Computed properties of Ti4FeCo3 (P4/mmm)

Ti4FeCo3 was derived from Ti4FePd3 (P4/mmm) by replacing Pd by Co.

How was it computed?
The geometry is from r2SCAN (VASP, 500 eV cutoff) under symmetry constraints. Values from PBEsol (VASP) and the machine-learned potential SevenNet-0 follow a separate relaxation.

Computing times, on virtual CPUs of a shared AMD EPYC server
Method | k-points | One run
r2SCAN (VASP) | 12×12×3 | 6.1 min on 16 CPUs
PBEsol (VASP) | 12×12×3 | 3.8 min on 6 CPUs
SevenNet-0 | n/a | under 1 s on 1 CPU
One run is the wall time to compute the 8-atom cell from scratch, at fixed geometry with those k-points, plus any analysis of its bands, orbitals and charges, which differs between methods.

The cell's proportions changed by 26% as it relaxed. r2SCAN tends to overstate a metal's moments. The density of states is a broadened average over interpolated bands, and can be 20% or more from the value at the Fermi level itself. The spins were started parallel, and another order may lie lower.

What does the calculation predict?
Property | Method and value
Formation energy (eV/atom) | PBEsol gives −0.430, SevenNet-0 gives −0.466
Spin moment per atom (μB) | PBEsol gives 0.28
Volume per atom (Å³) | PBEsol gives 12.60, SevenNet-0 gives 13.15
Bulk modulus (GPa) | SevenNet-0 gives 180
Density of states at E_F (states/eV per atom) | PBEsol gives 0.96

The force field EAM disagrees on the volume per atom, giving 14.14 Å³.

What is known of its stability?
At 0 K, SevenNet-0 finds no imaginary vibration in a supercell of 32 atoms.

Where are the atoms?
Tetragonal, P4/mmm (No. 123), with a = 2.985 Å, c = 11.956 Å
Ti 2g (0, 0, 0.1225), 2g (0, 0, 0.3743)
Fe 1c (1/2, 1/2, 0)
Co 1d (1/2, 1/2, 1/2), 2h (1/2, 1/2, 0.2510)